Relaxed structures: HfMoN2

The amount of Zr in HfMoN2 was varied, by putting it in place of one Hf atom (3-fold site) in cells of 36 and 24 atoms. In each cell the atoms and the lattice relaxed.

HfMoN2 (P-6), relaxed in r2SCAN (VASP):
{"group": "P-6", "cell": {"a": 5.233, "c": 5.82}, "sites": [["Hf", "1a", 0, 0, 0], ["Hf", "2h", "1/3", "2/3", 0.2503], ["Mo", "1b", 0, 0, 0.5], ["Mo", "2i", "2/3", "1/3", 0.2536], ["N", "3j", 0.4043, 0.0094, 0], ["N", "3k", 0.3852, 0.0062, 0.5]]}

Zr substituting for Hf (3-fold site) in HfMoN2 (P-6), 11.1% Zr, relaxed in r2SCAN (VASP):
{"group": "R3", "cell": {"a": 9.074, "c": 17.448}, "sites": [["Hf", "3a", 0, 0, 0], ["Hf", "3a", 0, 0, 0.6666], ["Hf", "9b", 0.0003, 0.3334, 0.5832], ["Hf", "9b", 0.0003, 0.3334, 0.7501], ["Mo", "3a", 0, 0, 0.1663], ["Mo", "3a", 0, 0, 0.5003], ["Mo", "3a", 0, 0, 0.8333], ["Mo", "9b", 0.0004, 0.6669, 0.7513], ["Mo", "9b", 0.0004, 0.6669, 0.582], ["N", "9b", 0.1937, 0.7963, 0], ["N", "9b", 0.1954, 0.7952, 0.6667], ["N", "9b", 0.1954, 0.7953, 0.3333], ["N", "9b", 0.203, 0.791, 0.1667], ["N", "9b", 0.203, 0.791, 0.4999], ["N", "9b", 0.2031, 0.7911, 0.8334], ["Zr", "3a", 0, 0, 0.3334]]}

Zr substituting for Hf (3-fold site) in HfMoN2 (P-6), 11.1% Zr, relaxed in PBEsol (VASP):
{"group": "R3", "cell": {"a": 9.02, "c": 17.336}, "sites": [["Hf", "3a", 0, 0, 0], ["Hf", "3a", 0, 0, 0.6666], ["Hf", "9b", 0.0002, 0.3334, 0.5831], ["Hf", "9b", 0.0002, 0.3334, 0.7502], ["Mo", "3a", 0, 0, 0.1664], ["Mo", "3a", 0, 0, 0.5003], ["Mo", "3a", 0, 0, 0.8333], ["Mo", "9b", 0.0003, 0.6669, 0.751], ["Mo", "9b", 0.0003, 0.6669, 0.5823], ["N", "9b", 0.1926, 0.796, 0], ["N", "9b", 0.1941, 0.7952, 0.3333], ["N", "9b", 0.1941, 0.7951, 0.6667], ["N", "9b", 0.2016, 0.7901, 0.1667], ["N", "9b", 0.2017, 0.7901, 0.4999], ["N", "9b", 0.2018, 0.7901, 0.8334], ["Zr", "3a", 0, 0, 0.3334]]}

Zr substituting for Hf (3-fold site) in HfMoN2 (P-6), 16.7% Zr, relaxed in r2SCAN (VASP) (doubtful):
{"group": "P-6", "cell": {"a": 5.241, "c": 11.633}, "sites": [["Hf", "1a", 0, 0, 0], ["Hf", "2h", "1/3", "2/3", 0.1251], ["Hf", "2h", "1/3", "2/3", 0.3746], ["Mo", "2g", 0, 0, 0.2494], ["Mo", "2i", "2/3", "1/3", 0.1267], ["Mo", "2i", "2/3", "1/3", 0.3734], ["N", "3j", 0.4041, 0.0095, 0], ["N", "3k", 0.4094, 0.0094, 0.5], ["N", "6l", 0.3852, 0.0063, 0.2498], ["Zr", "1b", 0, 0, 0.5]]}

Zr substituting for Hf (3-fold site) in HfMoN2 (P-6), 16.7% Zr, relaxed in PBEsol (VASP):
{"group": "P-6", "cell": {"a": 5.21, "c": 11.557}, "sites": [["Hf", "1a", 0, 0, 0], ["Hf", "2h", "1/3", "2/3", 0.1252], ["Hf", "2h", "1/3", "2/3", 0.3746], ["Mo", "2g", 0, 0, 0.2494], ["Mo", "2i", "2/3", "1/3", 0.1264], ["Mo", "2i", "2/3", "1/3", 0.3737], ["N", "3j", 0.4068, 0.011, 0], ["N", "3k", 0.4113, 0.0109, 0.5], ["N", "6l", 0.3869, 0.0084, 0.2498], ["Zr", "1b", 0, 0, 0.5]]}
